Relaxed structures: TiSnSSe3

Sheets with different numbers of (100) layers were taken from layered TiSnSSe3, stacked as in the bulk. Indices refer to the conventional cell of the ordered crystal (Cm). Each sheet stands free in vacuum, and its atoms and in-plane lattice relaxed.

TiSnSSe3 (Cm), relaxed in r2SCAN+D3(BJ):
{"group": "Cm", "cell": {"a": 13.786, "b": 3.625, "c": 12.944, "beta": 118.35}, "sites": [["S", "2a", 0.1192, 0.5, 0.6374], ["S", "2a", 0.1206, 0, 0.4], ["Se", "2a", 0.1239, 0.5, 0.143], ["Se", "2a", 0.1259, 0, 0.9028], ["Se", "2a", 0.3718, 0.5, 0.0947], ["Se", "2a", 0.3724, 0, 0.8591], ["Se", "2a", 0.3743, 0.5, 0.5891], ["Se", "2a", 0.3805, 0, 0.3664], ["Sn", "2a", 0.4952, 0, 0.7458], ["Sn", "2a", 0.4986, 0, 0.2544], ["Ti", "2a", 0.0186, 0, 0.5076], ["Ti", "2a", 0.499, 0.5, 0.9995]]}

TiSnSSe3 (Cm), relaxed in rVV10:
{"group": "Cm", "cell": {"a": 13.62, "b": 3.679, "c": 13.337, "beta": 118.75}, "sites": [["S", "2a", 0.3728, 0, 0.3619], ["S", "2a", 0.3774, 0.5, 0.5978], ["Se", "2a", 0.1223, 0.5, 0.6298], ["Se", "2a", 0.1279, 0, 0.4189], ["Se", "2a", 0.132, 0.5, 0.1407], ["Se", "2a", 0.1354, 0, 0.9124], ["Se", "2a", 0.3703, 0.5, 0.0925], ["Se", "2a", 0.3753, 0, 0.8578], ["Sn", "2a", 0.006, 0.5, 0.7459], ["Sn", "2a", 0.0065, 0.5, 0.2547], ["Ti", "2a", 0.0017, 0, 0.0009], ["Ti", "2a", 0.4725, 0.5, 0.4869]]}

A sheet of TiSnSSe3 (Cm), 1 layer, relaxed in r2SCAN+D3(BJ):
12
Lattice="12.9116 0 0 0 3.6297 0 0 0 16.1657" pbc="T T F"
Se 10.846 0 6.501
S 4.356 0 6.591
Se 1.039 1.815 6.557
S 7.452 1.815 6.591
Ti 6.422 0 7.802
Ti 0.004 0 8.079
Sn 3.285 1.815 8.092
Sn 9.665 1.815 8.078
Se 5.524 1.815 9.496
Se 2.062 0 9.639
Se 8.437 0 9.554
Se 11.923 1.815 9.603

A sheet of TiSnSSe3 (Cm), 1 layer, relaxed in rVV10:
12
Lattice="13.168 0 0 0 3.6619 0 0 0 16.1657" pbc="T T F"
S 7.653 1.831 6.377
S 4.469 0 6.478
Se 11.269 0 6.551
Se 0.973 1.831 6.712
Ti 6.577 0 7.524
Sn 9.867 1.831 8.031
Sn 3.331 1.831 8.059
Ti 0.013 0 8.415
Se 5.696 1.831 9.358
Se 8.413 0 9.468
Se 2.114 0 9.787
Se 12.05 1.831 9.821

A sheet of TiSnSSe3 (Cm), 2 layers, relaxed in r2SCAN+D3(BJ):
24
Lattice="12.9149 0 0 0 3.628 0 0 0 22.1364" pbc="T T F"
S 4.324 0 6.496
Se 10.817 0 6.45
Se 0.963 1.814 6.503
S 7.402 1.814 6.527
Ti 6.379 0 7.756
Sn 3.231 1.814 7.963
Sn 9.605 1.814 8
Ti 12.866 0 8.079
Se 5.455 1.814 9.419
Se 8.392 0 9.493
Se 2.038 0 9.552
Se 11.857 1.814 9.563
Se 1.119 1.814 12.549
Se 4.279 0 12.559
S 10.675 0 12.644
S 7.58 1.814 12.638
Ti 9.647 1.814 13.845
Ti 3.224 1.814 14.03
Sn 6.515 0 14.147
Sn 12.903 0 14.17
Se 8.748 0 15.545
Se 2.262 0 15.615
Se 11.65 1.814 15.615
Se 5.26 1.814 15.654

A sheet of TiSnSSe3 (Cm), 2 layers, relaxed in rVV10:
24
Lattice="13.2466 0 0 0 3.6553 0 0 0 22.1364" pbc="T T F"
S 4.485 0 6.433
S 7.642 1.828 6.382
Se 11.245 0 6.461
Se 0.964 1.828 6.58
Ti 6.583 0 7.544
Sn 3.327 1.828 7.971
Sn 9.892 1.828 8.001
Ti 13.21 0 8.243
Se 5.664 1.828 9.354
Se 8.454 0 9.46
Se 2.063 0 9.66
Se 12.128 1.828 9.697
Se 4.396 0 12.499
Se 1.156 1.828 12.538
S 10.908 0 12.591
S 7.788 1.828 12.643
Ti 9.904 1.828 13.759
Ti 3.314 1.828 13.945
Sn 6.679 0 14.207
Sn 0.025 0 14.264
Se 2.36 0 15.642
Se 8.989 0 15.582
Se 5.269 1.828 15.701
Se 11.794 1.828 15.654
